Relaxed structures: Ag3In

One point defect at a time was put into Ag3In: Ag vacancy (next to 12 Ag); In-on-Ag antisite (next to 12 Ag); In vacancy. The perfect cell has 36 atoms. Its lattice was held, and the atoms relaxed.

Ag3In (P-3m1), relaxed in r2SCAN (VASP):
{"group": "P-3m1", "cell": {"a": 3.027, "c": 9.512}, "sites": [["Ag", "1b", 0, 0, 0.5], ["Ag", "2d", "1/3", "2/3", 0.7414], ["In", "1a", 0, 0, 0]]}

Ag3In (P-3m1), relaxed in PBEsol (Quantum ESPRESSO):
{"group": "P-3m1", "cell": {"a": 2.991, "c": 9.371}, "sites": [["Ag", "1b", 0, 0, 0.5], ["Ag", "2d", "1/3", "2/3", 0.2574], ["In", "1a", 0, 0, 0]]}

A neutral Ag vacancy (next to 12 Ag) in Ag3In (P-3m1), 36-atom cell, relaxed in r2SCAN (VASP):
{"group": "R-3m", "cell": {"a": 9.082, "c": 28.537}, "sites": [["Ag", "6c", 0, 0, 0.167], ["Ag", "18g", 0, 0.3328, 0.5], ["Ag", "18h", 0.1092, 0.2184, 0.5784], ["Ag", "18h", 0.1098, 0.5549, 0.9137], ["Ag", "18h", 0.1109, 0.2218, 0.9135], ["In", "3a", 0, 0, 0], ["In", "6c", 0, 0, 0.3349], ["In", "18f", 0, 0.3331, 0]]}

A neutral Ag vacancy (next to 12 Ag) in Ag3In (P-3m1), 36-atom cell, relaxed in PBEsol (Quantum ESPRESSO):
{"group": "R-3m", "cell": {"a": 8.973, "c": 28.112}, "sites": [["Ag", "6c", 0, 0, 0.1669], ["Ag", "18g", 0, 0.3331, 0.5], ["Ag", "18h", 0.1094, 0.2187, 0.579], ["Ag", "18h", 0.1101, 0.5551, 0.9142], ["Ag", "18h", 0.1109, 0.2219, 0.914], ["In", "3a", 0, 0, 0], ["In", "6c", 0, 0, 0.3346], ["In", "18f", 0, 0.333, 0]]}

A neutral In-on-Ag antisite (next to 12 Ag) in Ag3In (P-3m1), 36-atom cell, relaxed in r2SCAN (VASP):
{"group": "R-3m", "cell": {"a": 9.082, "c": 28.537}, "sites": [["Ag", "6c", 0, 0, 0.1662], ["Ag", "18g", 0, 0.3373, 0.5], ["Ag", "18h", 0.1081, 0.5541, 0.2474], ["Ag", "18h", 0.1101, 0.2201, 0.2473], ["Ag", "18h", 0.1109, 0.2219, 0.9143], ["In", "3a", 0, 0, 0], ["In", "3b", 0, 0, 0.5], ["In", "6c", 0, 0, 0.3338], ["In", "18f", 0, 0.3335, 0]]}

A neutral In-on-Ag antisite (next to 12 Ag) in Ag3In (P-3m1), 36-atom cell, relaxed in PBEsol (Quantum ESPRESSO):
{"group": "R-3m", "cell": {"a": 8.973, "c": 28.112}, "sites": [["Ag", "6c", 0, 0, 0.1664], ["Ag", "18g", 0, 0.3367, 0.5], ["Ag", "18h", 0.1086, 0.5543, 0.2479], ["Ag", "18h", 0.1104, 0.2209, 0.2477], ["Ag", "18h", 0.111, 0.2219, 0.9146], ["In", "3a", 0, 0, 0], ["In", "3b", 0, 0, 0.5], ["In", "6c", 0, 0, 0.3335], ["In", "18f", 0, 0.3335, 0]]}

A neutral In vacancy in Ag3In (P-3m1), 36-atom cell, relaxed in r2SCAN (VASP):
{"group": "R-3m", "cell": {"a": 9.082, "c": 28.537}, "sites": [["Ag", "3b", 0, 0, 0.5], ["Ag", "6c", 0, 0, 0.1669], ["Ag", "18g", 0, 0.333, 0.5], ["Ag", "18h", 0.1095, 0.5547, 0.9141], ["Ag", "18h", 0.1098, 0.2195, 0.9138], ["Ag", "18h", 0.1107, 0.5553, 0.2475], ["In", "6c", 0, 0, 0.3318], ["In", "18f", 0, 0.3222, 0]]}

A neutral In vacancy in Ag3In (P-3m1), 36-atom cell, relaxed in PBEsol (Quantum ESPRESSO):
{"group": "R-3m", "cell": {"a": 8.973, "c": 28.112}, "sites": [["Ag", "3b", 0, 0, 0.5], ["Ag", "6c", 0, 0, 0.1671], ["Ag", "18g", 0, 0.3331, 0.5], ["Ag", "18h", 0.1096, 0.2192, 0.9142], ["Ag", "18h", 0.1097, 0.5549, 0.9147], ["Ag", "18h", 0.1106, 0.5553, 0.2479], ["In", "6c", 0, 0, 0.3322], ["In", "18f", 0, 0.3216, 0]]}
